Relaxed structures: NpH3

One point defect at a time was put into NpH3: H vacancy (site 1 of 3); Np vacancy; N interstitial. The perfect cell has 48 atoms. In each cell the atoms and the lattice relaxed.

A neutral H vacancy (site 1 of 3) in NpH3 (P-3m1), 48-atom cell, spin-polarized, relaxed in PBEsol:
{"group": "P3", "cell": {"a": 6.169, "c": 12.845}, "sites": [["H", "1a", 0, 0, 0.1303], ["H", "1a", 0, 0, 0.3623], ["H", "1a", 0, 0, 0.6226], ["H", "1a", 0, 0, 0.8549], ["H", "1b", "1/3", "2/3", 0.1275], ["H", "1b", "1/3", "2/3", 0.3601], ["H", "1b", "1/3", "2/3", 0.6219], ["H", "1b", "1/3", "2/3", 0.8543], ["H", "1c", "2/3", "1/3", 0.2395], ["H", "1c", "2/3", "1/3", 0.7442], ["H", "1c", "2/3", "1/3", 0.9917], ["H", "3d", 0.0131, 0.6799, 0.539], ["H", "3d", 0.0132, 0.3335, 0.4445], ["H", "3d", 0.0192, 0.333, 0.2889], ["H", "3d", 0.0194, 0.6859, 0.6947], ["H", "3d", 0.0195, 0.3332, 0.7907], ["H", "3d", 0.0198, 0.6858, 0.1928], ["H", "3d", 0.0219, 0.3334, 0.9439], ["H", "3d", 0.0219, 0.6886, 0.0396], ["Np", "3d", 0.3497, 0.0164, 0.6171], ["Np", "3d", 0.3497, 0.3334, 0.3664], ["Np", "3d", 0.3504, 0.0173, 0.1152], ["Np", "3d", 0.3506, 0.3334, 0.8684]]}

A neutral Np vacancy in NpH3 (P-3m1), 48-atom cell, spin-polarized, relaxed in PBEsol:
{"group": "P31m", "cell": {"a": 6.147, "c": 12.734}, "sites": [["H", "1a", 0, 0, 0.0364], ["H", "1a", 0, 0, 0.1914], ["H", "1a", 0, 0, 0.532], ["H", "1a", 0, 0, 0.687], ["H", "2b", "1/3", "2/3", 0.0371], ["H", "2b", "1/3", "2/3", 0.1916], ["H", "2b", "1/3", "2/3", 0.5368], ["H", "2b", "1/3", "2/3", 0.6866], ["H", "3c", 0, 0.3334, 0.8352], ["H", "3c", 0, 0.3349, 0.1796], ["H", "3c", 0, 0.3355, 0.6568], ["H", "3c", 0, 0.3482, 0.4875], ["H", "3c", 0, 0.6347, 0.2861], ["H", "3c", 0, 0.6636, 0.4303], ["H", "3c", 0, 0.6665, 0.7792], ["H", "3c", 0, 0.6668, 0.9426], ["Np", "1a", 0, 0, 0.8646], ["Np", "2b", "1/3", "2/3", 0.3681], ["Np", "2b", "1/3", "2/3", 0.8649], ["Np", "3c", 0, 0.6678, 0.1172], ["Np", "3c", 0, 0.6696, 0.5994]]}

A neutral N interstitial in NpH3 (P-3m1), 48-atom cell, spin-polarized, relaxed in PBEsol:
{"group": "P31m", "cell": {"a": 6.214, "c": 12.771}, "sites": [["H", "1a", 0, 0, 0.0782], ["H", "1a", 0, 0, 0.2632], ["H", "1a", 0, 0, 0.7367], ["H", "1a", 0, 0, 0.9217], ["H", "2b", "1/3", "2/3", 0.1173], ["H", "2b", "1/3", "2/3", 0.3658], ["H", "2b", "1/3", "2/3", 0.6342], ["H", "2b", "1/3", "2/3", 0.8828], ["H", "3c", 0, 0.3433, 0.9521], ["H", "3c", 0, 0.3456, 0.793], ["H", "3c", 0, 0.3543, 0.3023], ["H", "3c", 0, 0.3709, 0.4504], ["H", "3c", 0, 0.6291, 0.5496], ["H", "3c", 0, 0.6456, 0.6977], ["H", "3c", 0, 0.6544, 0.207], ["H", "3c", 0, 0.6566, 0.0479], ["N", "1a", 0, 0, 0.4999], ["Np", "3c", 0, 0.3092, 0.6179], ["Np", "3c", 0, 0.3238, 0.1293], ["Np", "3c", 0, 0.6761, 0.8707], ["Np", "3c", 0, 0.6908, 0.3821]]}
